Relaxed structures: AgAlSSe

In AgAlSSe, one Se atom in 8 was replaced by P or Cl. All runs used one cell of 32 atoms, in which the atoms and the lattice relaxed.

AgAlSSe (I212121), relaxed in r2SCAN+rVV10:
{"group": "I2_12_12_1", "cell": {"a": 5.729, "b": 5.946, "c": 10.571}, "sites": [["Ag", "4c", 0, 0.25, 0.3945], ["Al", "4c", 0, 0.25, 0.8782], ["S", "4b", 0.25, 0.0508, 0], ["Se", "4a", 0.2221, 0.5, 0.75]]}

P substituting for Se in AgAlSSe (I212121), 1 in 8, spin-polarized, relaxed in r2SCAN:
32
Lattice="-5.7788 -5.9018 -0.0351 -5.7788 5.9018 0.0351 5.7788 -0.0656 -10.6426" pbc="T T T"
S 1.399 0.174 -10.551
Ag -0.014 4.383 -9.477
Ag 0.055 -1.726 -9.291
Al 2.877 1.403 -9.334
Al -2.901 1.455 -9.349
Se -4.159 -3 -7.999
Se -1.609 -0.055 -8.003
Se 4.17 -0.043 -7.961
P -4.085 2.902 -7.964
Ag -5.724 1.628 -6.673
Al -2.902 -1.502 -6.63
Al -2.901 4.348 -6.58
Ag -0.014 1.42 -6.452
S -4.38 -0.272 -5.413
S -1.462 -2.679 -5.325
S 1.457 -0.34 -5.306
S -1.426 3.209 -5.284
Ag -2.925 -4.448 -4.184
Ag -2.903 1.416 -4.195
Al -5.78 -1.469 -4.063
Al 0.001 -1.509 -4.033
Se -4.498 -2.928 -2.678
Se -7.045 -0.016 -2.661
Se -1.26 -0.016 -2.661
Se -4.498 2.895 -2.643
Al -5.778 -4.426 -1.324
Al -5.78 1.436 -1.258
Ag -8.704 -1.487 -1.173
Ag -2.903 -1.449 -1.127
S -7.241 -3.255 -0.032
S -10.1 0.307 -0.015
S -7.205 2.66 -0.002

P substituting for Se in AgAlSSe (I212121), 1 in 8, spin-polarized, relaxed in PBEsol:
32
Lattice="-5.6592 -5.8024 -0.0213 -5.6592 5.8024 0.0213 5.6592 -0.0389 -10.7765" pbc="T T T"
S 1.385 0.176 -10.712
Ag -0.012 4.331 -9.612
Ag 0.066 -1.624 -9.473
Al -2.88 1.463 -9.451
Al 2.829 1.404 -9.447
Se -4.12 -2.93 -8.093
Se -1.533 -0.024 -8.106
Se 4.126 -0.034 -8.059
P -4.104 2.872 -8.072
Al -2.83 -1.463 -6.718
Ag -5.593 1.565 -6.691
Al -2.88 4.281 -6.693
Ag -0.012 1.413 -6.532
S -4.274 -0.235 -5.452
S -1.415 -2.662 -5.395
S 1.429 -0.263 -5.365
S -1.41 3.133 -5.376
Ag -2.839 1.416 -4.254
Ag -2.835 -4.348 -4.235
Al 0.004 -1.461 -4.075
Al -5.663 -1.45 -4.106
Se -4.363 -2.885 -2.705
Se -6.942 -0.01 -2.694
Se -1.296 -0.01 -2.694
Se -4.363 2.865 -2.683
Al -5.655 -4.361 -1.335
Al -5.663 1.43 -1.283
Ag -8.494 -1.474 -1.175
Ag -2.839 -1.436 -1.134
S -7.074 -3.16 -0.014
S -9.889 0.244 -0.024
S -7.069 2.65 0.009

P substituting for Se in AgAlSSe (I212121), 1 in 8, spin-polarized, relaxed in r2SCAN+rVV10:
32
Lattice="-5.7494 -5.8846 -0.0391 -5.7494 5.8846 0.0391 5.7494 -0.073 -10.5832" pbc="T T T"
S 1.387 0.159 -10.483
Ag -0.018 4.363 -9.432
Ag 0.05 -1.736 -9.255
Al -2.884 1.443 -9.292
Al 2.862 1.392 -9.276
Se -4.148 -2.997 -7.957
Se -1.585 -0.064 -7.961
Se 4.164 -0.046 -7.914
P -4.068 2.888 -7.918
Al -2.887 -1.501 -6.599
Ag -5.7 1.626 -6.62
Al -2.884 4.332 -6.544
Ag -0.018 1.412 -6.404
S -4.362 -0.268 -5.391
S -1.458 -2.68 -5.291
S 1.45 -0.339 -5.278
S -1.417 3.191 -5.249
Ag -2.917 -4.441 -4.172
Ag -2.888 1.401 -4.186
Al -5.749 -1.465 -4.038
Al 0.002 -1.51 -4.006
Se -4.459 -2.916 -2.662
Se -7.019 -0.018 -2.646
Se -1.26 -0.018 -2.646
Se -4.459 2.88 -2.629
Al -5.747 -4.411 -1.325
Al -5.749 1.429 -1.253
Ag -8.666 -1.481 -1.159
Ag -2.888 -1.438 -1.105
S -7.207 -3.241 -0.04
S -10.049 0.303 -0.013
S -7.166 2.657 -0.004

Cl substituting for Se in AgAlSSe (I212121), 1 in 8, relaxed in r2SCAN:
32
Lattice="-5.8348 -6.0164 0.025 -5.8348 6.0164 -0.025 5.8348 0.0465 -10.5476" pbc="T T T"
S -1.447 -3.307 -10.531
S -4.35 0.475 -10.496
Ag -0.698 -0.969 -9.98
Ag 0.22 4.522 -9.509
Al -2.771 1.537 -9.305
Al 2.95 1.501 -9.307
Se 4.231 -0.084 -8.041
Se -4.095 -2.973 -7.898
Cl -3.915 3.043 -7.923
Se -1.604 0.153 -7.78
Al -2.885 -1.431 -6.514
Al -2.771 4.55 -6.542
Ag 0.22 1.565 -6.337
Ag -6.532 1.039 -5.842
S -1.447 -2.64 -5.266
S 1.485 -0.406 -5.325
S -4.375 -0.267 -5.265
S -1.429 3.257 -5.287
Ag -2.996 -4.516 -4.151
Ag -2.882 1.472 -4.092
Al -5.853 -1.464 -4.024
Al 0.035 -1.529 -3.987
Se -4.553 -2.961 -2.648
Se -7.148 0.012 -2.637
Se -1.19 0.012 -2.637
Se -4.553 2.984 -2.626
Al -5.799 -4.464 -1.262
Ag -2.882 -1.448 -1.182
Al -5.853 1.487 -1.25
Ag -8.83 -1.478 -1.098
S -4.375 0.29 -0.009
S -7.264 2.783 -0.012

Cl substituting for Se in AgAlSSe (I212121), 1 in 8, relaxed in PBEsol:
32
Lattice="-5.7513 -5.889 0.0298 -5.7513 5.889 -0.0298 5.7513 0.0535 -10.6547" pbc="T T T"
S -4.288 0.45 -10.612
Ag -0.732 -0.86 -10.082
Ag 0.248 4.429 -9.619
Al -2.696 1.503 -9.404
Al 2.909 1.478 -9.409
Se 4.23 -0.073 -8.141
Se -4.075 -2.904 -7.976
Cl -3.857 2.985 -8.006
Se -1.521 0.153 -7.841
Al -2.842 -1.398 -6.573
Al -2.696 4.466 -6.608
Ag 0.248 1.541 -6.393
Ag -6.484 0.94 -5.9
S 1.463 -0.37 -5.371
S -1.439 -2.644 -5.306
S -4.31 -0.203 -5.314
S -1.4 3.122 -5.339
Ag -2.973 -4.421 -4.193
Al -5.784 -1.419 -4.071
Ag -2.843 1.45 -4.129
Al 0.029 -1.508 -4.016
Se -4.45 -2.886 -2.682
Se -7.109 0.013 -2.664
Se -1.223 0.013 -2.664
Se -4.45 2.913 -2.645
Al -5.723 -4.354 -1.282
Al -5.784 1.446 -1.256
Ag -2.843 -1.423 -1.198
Ag -8.724 -1.441 -1.104
S -7.19 -3.219 0.008
S -4.31 0.229 -0.014
S -7.152 2.793 -0.018

Cl substituting for Se in AgAlSSe (I212121), 1 in 8, relaxed in r2SCAN+rVV10:
32
Lattice="-5.794 -6.0016 0.0221 -5.794 6.0016 -0.0221 5.794 0.0416 -10.4742" pbc="T T T"
S -1.431 -3.297 -10.453
S 1.442 0.315 -10.474
S -1.424 2.824 -10.481
S -4.313 0.471 -10.429
Ag -0.687 -0.986 -9.87
Ag 0.252 4.489 -9.484
Al -2.76 1.538 -9.222
Al 2.931 1.484 -9.238
Se 4.218 -0.112 -8.01
Cl -3.938 3.032 -7.867
Se -4.067 -2.97 -7.845
Se -1.576 0.175 -7.701
Al -2.863 -1.422 -6.473
Al -2.76 4.526 -6.511
Ag 0.252 1.575 -6.249
Ag -6.481 1.049 -5.841
S 1.481 -0.408 -5.282
S -1.424 3.24 -5.252
S -1.431 -2.643 -5.236
S -4.352 -0.252 -5.237
Ag -2.979 -4.494 -4.146
Ag -2.863 1.465 -4.073
Al -5.824 -1.451 -3.998
Al 0.038 -1.533 -3.95
Se -4.512 -2.943 -2.639
Se -7.127 0.01 -2.619
Se -1.19 0.01 -2.619
Se -4.512 2.964 -2.598
Al -5.756 -4.447 -1.265
Ag -2.863 -1.445 -1.164
Al -5.824 1.472 -1.239
Ag -8.773 -1.487 -1.069
